Relaxed structures: La5YO9

In La5YO9, every Y atom was replaced by Sc or Lu. Each began in the structure of La5YO9, and the atoms and the lattice relaxed within its symmetry.

La5ScO9 (Cm), relaxed in r2SCAN:
{"group": "Cm", "cell": {"a": 13.584, "b": 3.97, "c": 9.276, "beta": 106.89}, "sites": [["La", "2a", 0.1492, 0, 0.5204], ["La", "2a", 0.1753, 0, 0.1129], ["La", "2a", 0.3262, 0.5, 0.8665], ["La", "2a", 0.3601, 0.5, 0.478], ["La", "2a", 0.4677, 0, 0.2043], ["O", "2a", 0.0259, 0, 0.6851], ["O", "2a", 0.1441, 0.5, 0.9608], ["O", "2a", 0.1577, 0.5, 0.3283], ["O", "2a", 0.1658, 0.5, 0.6606], ["O", "2a", 0.3137, 0, 0.9971], ["O", "2a", 0.3276, 0, 0.3301], ["O", "2a", 0.3666, 0, 0.6822], ["O", "2a", 0.4882, 0.5, 0.0522], ["O", "2a", 0.4882, 0.5, 0.3639], ["Sc", "2a", 0.0437, 0.5, 0.7578]]}

La5ScO9 (Cm), relaxed in PBEsol:
{"group": "Cm", "cell": {"a": 13.445, "b": 3.928, "c": 9.155, "beta": 105.92}, "sites": [["La", "2a", 0.1485, 0, 0.5161], ["La", "2a", 0.1752, 0, 0.1155], ["La", "2a", 0.3243, 0.5, 0.867], ["La", "2a", 0.3607, 0.5, 0.4828], ["La", "2a", 0.4662, 0, 0.2034], ["O", "2a", 0.0271, 0, 0.6824], ["O", "2a", 0.1474, 0.5, 0.9602], ["O", "2a", 0.1552, 0.5, 0.3242], ["O", "2a", 0.1677, 0.5, 0.6585], ["O", "2a", 0.3138, 0, 0.9999], ["O", "2a", 0.3258, 0, 0.3337], ["O", "2a", 0.3687, 0, 0.6848], ["O", "2a", 0.4872, 0.5, 0.3629], ["O", "2a", 0.4875, 0.5, 0.0495], ["Sc", "2a", 0.0446, 0.5, 0.759]]}

La5LuO9 (Cm), relaxed in r2SCAN:
{"group": "Cm", "cell": {"a": 13.737, "b": 3.935, "c": 9.105, "beta": 104.17}, "sites": [["La", "2a", 0.1439, 0, 0.524], ["La", "2a", 0.1851, 0, 0.1291], ["La", "2a", 0.3151, 0.5, 0.863], ["La", "2a", 0.3619, 0.5, 0.4764], ["La", "2a", 0.4722, 0, 0.1921], ["Lu", "2a", 0.034, 0.5, 0.785], ["O", "2a", 0.0157, 0, 0.6766], ["O", "2a", 0.159, 0.5, 0.9784], ["O", "2a", 0.1594, 0.5, 0.6679], ["O", "2a", 0.1632, 0.5, 0.3303], ["O", "2a", 0.3191, 0, 0.0069], ["O", "2a", 0.3362, 0, 0.3303], ["O", "2a", 0.3515, 0, 0.6804], ["O", "2a", 0.4916, 0.5, 0.0119], ["O", "2a", 0.492, 0.5, 0.3478]]}

La5LuO9 (Cm), relaxed in PBEsol:
{"group": "Cm", "cell": {"a": 13.607, "b": 3.895, "c": 8.997, "beta": 103.52}, "sites": [["La", "2a", 0.1435, 0, 0.5241], ["La", "2a", 0.1861, 0, 0.1317], ["La", "2a", 0.3142, 0.5, 0.8618], ["La", "2a", 0.3621, 0.5, 0.477], ["La", "2a", 0.4726, 0, 0.1903], ["Lu", "2a", 0.0333, 0.5, 0.7885], ["O", "2a", 0.0145, 0, 0.6755], ["O", "2a", 0.159, 0.5, 0.6693], ["O", "2a", 0.1601, 0.5, 0.9805], ["O", "2a", 0.1642, 0.5, 0.3315], ["O", "2a", 0.3197, 0, 0.0076], ["O", "2a", 0.3372, 0, 0.3297], ["O", "2a", 0.3493, 0, 0.6793], ["O", "2a", 0.4916, 0.5, 0.0074], ["O", "2a", 0.4926, 0.5, 0.3458]]}
